Relaxed structures: Ca2W2N5

Shear strain was applied to Ca2W2N5 between [010] and [001]. The strain is the decrease of the right angle between them, in hundredths of a radian. Indices refer to the conventional cell of the ordered crystal (C2/m). Only the atoms relaxed in the strained cells.

Ca2W2N5 (C2/m), relaxed in r2SCAN (VASP):
{"group": "C2/m", "cell": {"a": 12.357, "b": 3.7, "c": 5.855, "beta": 99.97}, "sites": [["Ca", "4i", 0.0754, 0.5, 0.31], ["N", "2a", 0, 0, 0], ["N", "4i", 0.113, 0, 0.5856], ["N", "4i", 0.1796, 0.5, 0.0152], ["W", "4i", 0.1456, 0, 0.8935]]}

Ca2W2N5 (C2/m), +1.5% shear strain between [010] and [001], relaxed in r2SCAN (VASP):
{"group": "P-1", "cell": {"a": 3.701, "b": 5.855, "c": 6.444, "alpha": 99.32, "beta": 106.54, "gamma": 90.86}, "sites": [["Ca", "2i", 0.4216, 0.69, 0.8493], ["N", "1a", 0, 0, 0], ["N", "2i", 0.1165, 0.5856, 0.2261], ["N", "2i", 0.3184, 0.9848, 0.6409], ["W", "2i", 0.1465, 0.8936, 0.2912]]}

Ca2W2N5 (C2/m), +1.5% shear strain between [010] and [001], relaxed in PBEsol (VASP):
{"group": "P-1", "cell": {"a": 3.677, "b": 5.813, "c": 6.43, "alpha": 99.44, "beta": 106.46, "gamma": 90.86}, "sites": [["Ca", "2i", 0.4217, 0.691, 0.851], ["N", "1a", 0, 0, 0], ["N", "2i", 0.116, 0.5828, 0.2227], ["N", "2i", 0.3177, 0.9826, 0.6403], ["W", "2i", 0.1466, 0.8939, 0.2906]]}

Ca2W2N5 (C2/m), +3% shear strain between [010] and [001], relaxed in r2SCAN (VASP):
{"group": "P-1", "cell": {"a": 3.701, "b": 5.855, "c": 6.44, "alpha": 99.08, "beta": 106.4, "gamma": 91.72}, "sites": [["Ca", "2i", 0.4189, 0.6901, 0.8494], ["N", "1a", 0, 0, 0], ["N", "2i", 0.1198, 0.5857, 0.226], ["N", "2i", 0.3163, 0.9847, 0.6408], ["W", "2i", 0.1473, 0.8936, 0.2911]]}

Ca2W2N5 (C2/m), +3% shear strain between [010] and [001], relaxed in PBEsol (VASP):
{"group": "P-1", "cell": {"a": 3.677, "b": 5.813, "c": 6.425, "alpha": 99.2, "beta": 106.32, "gamma": 91.72}, "sites": [["Ca", "2i", 0.4178, 0.691, 0.8515], ["N", "1a", 0, 0, 0], ["N", "2i", 0.1208, 0.5831, 0.2226], ["N", "2i", 0.3153, 0.9821, 0.6403], ["W", "2i", 0.1481, 0.894, 0.2908]]}

Ca2W2N5 (C2/m), +4.5% shear strain between [010] and [001], relaxed in r2SCAN (VASP):
{"group": "P-1", "cell": {"a": 3.702, "b": 5.856, "c": 6.435, "alpha": 98.83, "beta": 106.26, "gamma": 92.58}, "sites": [["Ca", "2i", 0.4155, 0.6902, 0.8502], ["N", "1a", 0, 0, 0], ["N", "2i", 0.1237, 0.5862, 0.2256], ["N", "2i", 0.3141, 0.9839, 0.6407], ["W", "2i", 0.1485, 0.8938, 0.2912]]}

Ca2W2N5 (C2/m), +4.5% shear strain between [010] and [001], relaxed in PBEsol (VASP):
{"group": "P-1", "cell": {"a": 3.678, "b": 5.814, "c": 6.421, "alpha": 98.96, "beta": 106.19, "gamma": 92.58}, "sites": [["Ca", "2i", 0.4142, 0.691, 0.8523], ["N", "1a", 0, 0, 0], ["N", "2i", 0.1256, 0.5837, 0.2222], ["N", "2i", 0.3126, 0.9812, 0.6403], ["W", "2i", 0.1497, 0.8944, 0.2909]]}
